Computed properties of Rh5InAl4 (P4/mmm)

This crystal was modelled from Ir5InAl4 (P4/mmm) by replacing Ir by Rh.

How was it computed?
r2SCAN: meta-GGA DFT (our DFT code), gave the structure
PBEsol: plane-wave DFT (our DFT code), relaxed for itself
PET-OMAD-S: machine-learned potential, relaxed for itself
LDA: plane-wave DFT (VASP), relaxed for itself

Computing times, on virtual CPUs of a shared AMD EPYC server
Method | k-points | One run
r2SCAN (our DFT code) | 11×11×2 | 46 s on 1 CPU
PBEsol (our DFT code) | 11×11×2 | 23 s on 1 CPU
LDA (VASP) | 11×11×2 | not given
r2SCAN+rVV10 (VASP) | 11×11×2 | not given
r2SCAN-L (VASP) | 11×11×2 | not given
PET-OMAD-S | n/a | under 1 s on 1 CPU
One run is the wall time to compute the 10-atom cell from scratch, at fixed geometry with those k-points, plus any analysis of its bands, orbitals and charges, which differs between methods.

The density of states is a broadened average over interpolated bands, and can be 20% or more from the value at the Fermi level itself.

Where are the atoms?
The crystal is tetragonal, P4/mmm (No. 123), with a = 2.971 Å, c = 15.713 Å. Its sites are Al 2h (1/2, 1/2, 0.0959), 2h (1/2, 1/2, 0.2883); In 1d (1/2, 1/2, 1/2); Rh 1a (0, 0, 0), 2g (0, 0, 0.1892), 2g (0, 0, 0.3791).

What is known of its stability?
At 0 K, PBEsol finds no imaginary vibration at the zone centre.

What does the calculation predict?
Property | r2SCAN | PBEsol | PET-OMAD-S | LDA
Formation energy (eV/atom) | −1.035 | −0.959 | −0.957 | −0.972
Volume per atom (Å³) | 13.87 | 13.77 | 13.74 | 13.52
Bulk modulus (GPa) | 201 | 200 | 181 | n/a
Density of states at E_F (states/eV per atom) | 0.26 | 0.27 | n/a | 0.27
Shear modulus (GPa) | 101 | 99 | 87 | n/a
Debye temperature from elasticity (K) | 467 | 461 | 434 | n/a
Highest phonon at Γ (cm⁻¹) | n/a | 403 | 380 | n/a

It has no band gap in r2SCAN, and the states at the Fermi level are mainly Rh d.